Relaxed structures: AgNi2AlO4

Biaxial strain was applied to AgNi2AlO4 in the (110) plane. Positive strain is tensile. Indices refer to the conventional cell of the ordered crystal (I-42m). The atoms and the rest of the lattice relaxed, so that the only stress is the imposed one.

AgNi2AlO4 (I-42m), spin-polarized, relaxed in LDA+U (VASP):
{"group": "I-42m", "cell": {"a": 4.696, "c": 7.994}, "sites": [["Ag", "2a", 0, 0, 0], ["Al", "2b", 0, 0, 0.5], ["Ni", "4d", 0, 0.5, 0.25], ["O", "8i", 0.2066, 0.2066, 0.6384]]}

AgNi2AlO4 (I-42m), spin-polarized, relaxed in BEEF-vdW (VASP):
{"group": "I-42m", "cell": {"a": 4.954, "c": 7.988}, "sites": [["Ag", "2a", 0, 0, 0], ["Al", "2b", 0, 0, 0.5], ["Ni", "4d", 0, 0.5, 0.25], ["O", "8i", 0.2004, 0.2004, 0.3613]]}

AgNi2AlO4 (I-42m), spin-polarized, relaxed in HSE06 (VASP):
{"group": "I-42m", "cell": {"a": 4.918, "c": 7.852}, "sites": [["Ag", "2a", 0, 0, 0], ["Al", "2b", 0, 0, 0.5], ["Ni", "4d", 0, 0.5, 0.25], ["O", "8i", 0.2012, 0.2012, 0.3624]]}

AgNi2AlO4 (I-42m), spin-polarized, relaxed in HSE03 (VASP):
{"group": "I-42m", "cell": {"a": 4.915, "c": 7.868}, "sites": [["Ag", "2a", 0, 0, 0], ["Al", "2b", 0, 0, 0.5], ["Ni", "4d", 0, 0.5, 0.25], ["O", "8i", 0.2011, 0.2011, 0.3626]]}

AgNi2AlO4 (I-42m), -1.2% biaxial strain in the (110) plane, spin-polarized, relaxed in r2SCAN (our DFT code):
{"group": "Fmm2", "cell": {"a": 6.824, "b": 7.205, "c": 7.704}, "sites": [["Ag", "4a", 0, 0, 0.0001], ["Al", "4a", 0, 0, 0.4991], ["Ni", "8b", 0.25, 0.25, 0.2357], ["O", "8c", 0, 0.2013, 0.3683], ["O", "8d", 0.2005, 0, 0.6464]]}

AgNi2AlO4 (I-42m), -1.2% biaxial strain in the (110) plane, spin-polarized, relaxed in PBEsol (our DFT code):
{"group": "Fmm2", "cell": {"a": 6.767, "b": 6.94, "c": 7.717}, "sites": [["Ag", "4a", 0, 0, 0.0035], ["Al", "4a", 0, 0, 0.4998], ["Ni", "8b", 0.25, 0.25, 0.2516], ["O", "8c", 0, 0.2026, 0.6396], ["O", "8d", 0.205, 0, 0.3572]]}

AgNi2AlO4 (I-42m), -1.2% biaxial strain in the (110) plane, spin-polarized, relaxed in r2SCAN+rVV10 (our DFT code):
{"group": "Fmm2", "cell": {"a": 6.823, "b": 7.207, "c": 7.618}, "sites": [["Ag", "4a", 0, 0, 0.0001], ["Al", "4a", 0, 0, 0.5009], ["Ni", "8b", 0.25, 0.25, 0.265], ["O", "8c", 0, 0.2016, 0.632], ["O", "8d", 0.2007, 0, 0.3525]]}

AgNi2AlO4 (I-42m), -1.2% biaxial strain in the (110) plane, spin-polarized, relaxed in HSE06 (VASP):
{"group": "Fmm2", "cell": {"a": 6.873, "b": 7.201, "c": 7.755}, "sites": [["Ag", "4a", 0, 0, 0.9976], ["Al", "4a", 0, 0, 0.4994], ["Ni", "8b", 0.25, 0.25, 0.2396], ["O", "8c", 0, 0.2007, 0.3683], ["O", "8d", 0.2007, 0, 0.6436]]}

AgNi2AlO4 (I-42m), +1.2% biaxial strain in the (110) plane, spin-polarized, relaxed in r2SCAN (our DFT code):
{"group": "Fmm2", "cell": {"a": 6.756, "b": 6.99, "c": 7.891}, "sites": [["Ag", "4a", 0, 0, 0.0037], ["Al", "4a", 0, 0, 0.4984], ["Ni", "8b", 0.25, 0.25, 0.2378], ["O", "8c", 0, 0.2038, 0.3683], ["O", "8d", 0.1999, 0, 0.6428]]}

AgNi2AlO4 (I-42m), +1.2% biaxial strain in the (110) plane, spin-polarized, relaxed in PBEsol (our DFT code):
{"group": "Fmm2", "cell": {"a": 6.76, "b": 6.931, "c": 7.904}, "sites": [["Ag", "4a", 0, 0, 0.9968], ["Al", "4a", 0, 0, 0.5002], ["Ni", "8b", 0.25, 0.25, 0.2485], ["O", "8c", 0, 0.2024, 0.3614], ["O", "8d", 0.2048, 0, 0.6417]]}

AgNi2AlO4 (I-42m), +1.2% biaxial strain in the (110) plane, spin-polarized, relaxed in r2SCAN+rVV10 (our DFT code):
{"group": "Fmm2", "cell": {"a": 6.746, "b": 6.988, "c": 7.803}, "sites": [["Ag", "4a", 0, 0, 0.0036], ["Al", "4a", 0, 0, 0.4984], ["Ni", "8b", 0.25, 0.25, 0.237], ["O", "8c", 0, 0.2042, 0.368], ["O", "8d", 0.2001, 0, 0.6439]]}

AgNi2AlO4 (I-42m), +2.4% biaxial strain in the (110) plane, spin-polarized, relaxed in r2SCAN (our DFT code):
{"group": "Fmm2", "cell": {"a": 6.668, "b": 7.072, "c": 7.985}, "sites": [["Ag", "4a", 0, 0, 0.9997], ["Al", "4a", 0, 0, 0.4987], ["Ni", "8b", 0.25, 0.25, 0.2368], ["O", "8c", 0, 0.2024, 0.3701], ["O", "8d", 0.2013, 0, 0.6438]]}

AgNi2AlO4 (I-42m), +2.4% biaxial strain in the (110) plane, spin-polarized, relaxed in PBEsol (our DFT code):
{"group": "Fmm2", "cell": {"a": 6.669, "b": 7.013, "c": 7.998}, "sites": [["Ag", "4a", 0, 0, 0.0068], ["Al", "4a", 0, 0, 0.4995], ["Ni", "8b", 0.25, 0.25, 0.2529], ["O", "8c", 0, 0.2011, 0.6366], ["O", "8d", 0.2061, 0, 0.3574]]}

AgNi2AlO4 (I-42m), +2.4% biaxial strain in the (110) plane, spin-polarized, relaxed in BEEF-vdW (VASP):
{"group": "Fmm2", "cell": {"a": 6.829, "b": 7.174, "c": 8.18}, "sites": [["Ag", "4a", 0, 0, 0.9938], ["Al", "4a", 0, 0, 0.5004], ["Ni", "8b", 0.25, 0.25, 0.2472], ["O", "8c", 0, 0.1979, 0.3654], ["O", "8d", 0.2027, 0, 0.6403]]}

AgNi2AlO4 (I-42m), +2.4% biaxial strain in the (110) plane, spin-polarized, relaxed in r2SCAN+rVV10 (our DFT code):
{"group": "Fmm2", "cell": {"a": 6.656, "b": 7.071, "c": 7.896}, "sites": [["Ag", "4a", 0, 0, 0.0005], ["Al", "4a", 0, 0, 0.5013], ["Ni", "8b", 0.25, 0.25, 0.2641], ["O", "8c", 0, 0.2028, 0.63], ["O", "8d", 0.2014, 0, 0.355]]}

AgNi2AlO4 (I-42m), +2.4% biaxial strain in the (110) plane, spin-polarized, relaxed in HSE06 (VASP):
{"group": "Fmm2", "cell": {"a": 6.702, "b": 7.123, "c": 8.038}, "sites": [["Ag", "4a", 0, 0, 0.9957], ["Al", "4a", 0, 0, 0.4993], ["Ni", "8b", 0.25, 0.25, 0.2402], ["O", "8c", 0, 0.2008, 0.3705], ["O", "8d", 0.2021, 0, 0.6418]]}

AgNi2AlO4 (I-42m), +2.4% biaxial strain in the (110) plane, spin-polarized, relaxed in HSE03 (VASP):
{"group": "Fmm2", "cell": {"a": 6.697, "b": 7.117, "c": 8.061}, "sites": [["Ag", "4a", 0, 0, 0.996], ["Al", "4a", 0, 0, 0.4993], ["Ni", "8b", 0.25, 0.25, 0.2403], ["O", "8c", 0, 0.2007, 0.3707], ["O", "8d", 0.202, 0, 0.6414]]}

AgNi2AlO4 (I-42m), +2.4% biaxial strain in the (110) plane, other dimensions held, spin-polarized, relaxed in r2SCAN (our DFT code):
{"group": "Fmm2", "cell": {"a": 6.907, "b": 7.072, "c": 7.985}, "sites": [["Ag", "4a", 0, 0, 0.0044], ["Al", "4a", 0, 0, 0.4989], ["Ni", "8b", 0.25, 0.25, 0.239], ["O", "8c", 0, 0.2025, 0.3678], ["O", "8d", 0.1989, 0, 0.6416]]}

AgNi2AlO4 (I-42m), +2.4% biaxial strain in the (110) plane, other dimensions held, spin-polarized, relaxed in PBEsol (our DFT code):
{"group": "Fmm2", "cell": {"a": 6.849, "b": 7.013, "c": 7.998}, "sites": [["Ag", "4a", 0, 0, 0.0025], ["Al", "4a", 0, 0, 0.4999], ["Ni", "8b", 0.25, 0.25, 0.2511], ["O", "8c", 0, 0.2015, 0.6388], ["O", "8d", 0.2038, 0, 0.3589]]}

AgNi2AlO4 (I-42m), +2.4% biaxial strain in the (110) plane, other dimensions held, spin-polarized, relaxed in r2SCAN+rVV10 (our DFT code):
{"group": "Fmm2", "cell": {"a": 6.905, "b": 7.071, "c": 7.896}, "sites": [["Ag", "4a", 0, 0, 0.9957], ["Al", "4a", 0, 0, 0.5011], ["Ni", "8b", 0.25, 0.25, 0.2615], ["O", "8c", 0, 0.2028, 0.6326], ["O", "8d", 0.199, 0, 0.3575]]}

AgNi2AlO4 (I-42m), +2.4% biaxial strain in the (110) plane, other dimensions held, spin-polarized, relaxed in HSE06 (VASP):
{"group": "Fmm2", "cell": {"a": 6.956, "b": 7.123, "c": 8.038}, "sites": [["Ag", "4a", 0, 0, 0.0004], ["Al", "4a", 0, 0, 0.4995], ["Ni", "8b", 0.25, 0.25, 0.2422], ["O", "8c", 0, 0.201, 0.3682], ["O", "8d", 0.1992, 0, 0.6397]]}
